Relaxed structures: YLaCl6

Biaxial strain was applied to YLaCl6 in the (0001) plane. Positive strain is tensile. The atoms and the rest of the lattice relaxed, so that the only stress is the imposed one.

YLaCl6 (P-6), relaxed in r2SCAN (VASP):
{"group": "P-6", "cell": {"a": 7.462, "c": 4.204}, "sites": [["Cl", "3j", 0.0496, 0.4113, 0], ["Cl", "3k", 0.2689, 0.2377, 0.5], ["La", "1d", "1/3", "2/3", 0.5], ["Y", "1a", 0, 0, 0]]}

YLaCl6 (P-6), relaxed in PBE (SIESTA):
{"group": "P-6", "cell": {"a": 7.487, "c": 4.239}, "sites": [["Cl", "3j", 0.0482, 0.4108, 0], ["Cl", "3k", 0.2698, 0.2363, 0.5], ["La", "1d", "1/3", "2/3", 0.5], ["Y", "1a", 0, 0, 0]]}

YLaCl6 (P-6), +1% biaxial strain in the (0001) plane, relaxed in r2SCAN (VASP):
{"group": "P-6", "cell": {"a": 7.538, "c": 4.162}, "sites": [["Cl", "3j", 0.0509, 0.413, 0], ["Cl", "3k", 0.2667, 0.2365, 0.5], ["La", "1d", "1/3", "2/3", 0.5], ["Y", "1a", 0, 0, 0]]}

YLaCl6 (P-6), +1% biaxial strain in the (0001) plane, relaxed in PBEsol (GPAW):
{"group": "P-6", "cell": {"a": 7.414, "c": 4.118}, "sites": [["Cl", "3j", 0.0488, 0.4109, 0], ["Cl", "3k", 0.2685, 0.2376, 0.5], ["La", "1d", "1/3", "2/3", 0.5], ["Y", "1a", 0, 0, 0]]}

YLaCl6 (P-6), +1% biaxial strain in the (0001) plane, relaxed in PBE (SIESTA):
{"group": "P-6", "cell": {"a": 7.564, "c": 4.195}, "sites": [["Cl", "3j", 0.0493, 0.4126, 0], ["Cl", "3k", 0.2675, 0.2352, 0.5], ["La", "1d", "1/3", "2/3", 0.5], ["Y", "1a", 0, 0, 0]]}

YLaCl6 (P-6), +2% biaxial strain in the (0001) plane, relaxed in r2SCAN (VASP):
{"group": "P-6", "cell": {"a": 7.612, "c": 4.122}, "sites": [["Cl", "3j", 0.0522, 0.4148, 0], ["Cl", "3k", 0.2646, 0.2352, 0.5], ["La", "1d", "1/3", "2/3", 0.5], ["Y", "1a", 0, 0, 0]]}

YLaCl6 (P-6), +2% biaxial strain in the (0001) plane, relaxed in PBEsol (GPAW):
{"group": "P-6", "cell": {"a": 7.488, "c": 4.08}, "sites": [["Cl", "3j", 0.05, 0.4123, 0], ["Cl", "3k", 0.2665, 0.2367, 0.5], ["La", "1d", "1/3", "2/3", 0.5], ["Y", "1a", 0, 0, 0]]}

YLaCl6 (P-6), +2% biaxial strain in the (0001) plane, relaxed in PBE (SIESTA):
{"group": "P-6", "cell": {"a": 7.638, "c": 4.156}, "sites": [["Cl", "3j", 0.0506, 0.4145, 0], ["Cl", "3k", 0.2653, 0.2338, 0.5], ["La", "1d", "1/3", "2/3", 0.5], ["Y", "1a", 0, 0, 0]]}

YLaCl6 (P-6), +3% biaxial strain in the (0001) plane, relaxed in r2SCAN (VASP):
{"group": "P-6", "cell": {"a": 7.687, "c": 4.085}, "sites": [["Cl", "3j", 0.0535, 0.4169, 0], ["Cl", "3k", 0.2624, 0.2337, 0.5], ["La", "1d", "1/3", "2/3", 0.5], ["Y", "1a", 0, 0, 0]]}

YLaCl6 (P-6), +3% biaxial strain in the (0001) plane, relaxed in PBEsol (GPAW):
{"group": "P-6", "cell": {"a": 7.561, "c": 4.044}, "sites": [["Cl", "3j", 0.0514, 0.4139, 0], ["Cl", "3k", 0.2644, 0.2355, 0.5], ["La", "1d", "1/3", "2/3", 0.5], ["Y", "1a", 0, 0, 0]]}

YLaCl6 (P-6), +3% biaxial strain in the (0001) plane, relaxed in PBE (SIESTA):
{"group": "P-6", "cell": {"a": 7.713, "c": 4.116}, "sites": [["Cl", "3j", 0.0518, 0.4168, 0], ["Cl", "3k", 0.2632, 0.2323, 0.5], ["La", "1d", "1/3", "2/3", 0.5], ["Y", "1a", 0, 0, 0]]}

YLaCl6 (P-6), +3% biaxial strain in the (0001) plane, other dimensions held, relaxed in r2SCAN (VASP):
{"group": "P-6", "cell": {"a": 7.687, "c": 4.203}, "sites": [["Cl", "3j", 0.0581, 0.4154, 0], ["Cl", "3k", 0.2611, 0.2338, 0.5], ["La", "1d", "1/3", "2/3", 0.5], ["Y", "1a", 0, 0, 0]]}

YLaCl6 (P-6), +3% biaxial strain in the (0001) plane, other dimensions held, relaxed in PBEsol (GPAW):
{"group": "P-6", "cell": {"a": 7.561, "c": 4.158}, "sites": [["Cl", "3j", 0.0562, 0.413, 0], ["Cl", "3k", 0.2628, 0.2353, 0.5], ["La", "1d", "1/3", "2/3", 0.5], ["Y", "1a", 0, 0, 0]]}

YLaCl6 (P-6), +3% biaxial strain in the (0001) plane, other dimensions held, relaxed in PBE (SIESTA):
{"group": "P-6", "cell": {"a": 7.713, "c": 4.239}, "sites": [["Cl", "3j", 0.0565, 0.415, 0], ["Cl", "3k", 0.2617, 0.2326, 0.5], ["La", "1d", "1/3", "2/3", 0.5], ["Y", "1a", 0, 0, 0]]}
